Relaxed structures: RbBr

One point defect at a time was put into RbBr: Rb vacancy; Br interstitial; H interstitial. The perfect cell has 32 atoms. Its lattice was held, and the atoms relaxed.

A neutral Rb vacancy in RbBr (Fm-3m), 32-atom cell, spin-polarized, relaxed in PBEsol (GPAW):
{"group": "Im-3m", "cell": {"a": 13.69}, "sites": [["Br", "8c", 0.25, 0.25, 0.25], ["Br", "12d", 0, 0.25, 0.5], ["Br", "12e", 0, 0, 0.2589], ["Rb", "6b", 0, 0, 0.5], ["Rb", "24h", 0, 0.2481, 0.2481]]}

A neutral Br interstitial in RbBr (Fm-3m), 32-atom cell, spin-polarized, relaxed in PBEsol (GPAW):
{"group": "I-43m", "cell": {"a": 13.69}, "sites": [["Br", "2a", 0, 0, 0], ["Br", "8c", 0.1394, 0.1394, 0.8606], ["Br", "24g", 0.1235, 0.3758, 0.6242], ["Rb", "8c", 0.1336, 0.1336, 0.1336], ["Rb", "24g", 0.1205, 0.3748, 0.3748]]}

A neutral H interstitial in RbBr (Fm-3m), 32-atom cell, spin-polarized, relaxed in PBEsol (GPAW):
{"group": "I-43m", "cell": {"a": 13.69}, "sites": [["Br", "8c", 0.1252, 0.1252, 0.8748], ["Br", "24g", 0.1249, 0.375, 0.625], ["H", "2a", 0, 0, 0], ["Rb", "8c", 0.125, 0.125, 0.125], ["Rb", "24g", 0.1248, 0.375, 0.375]]}
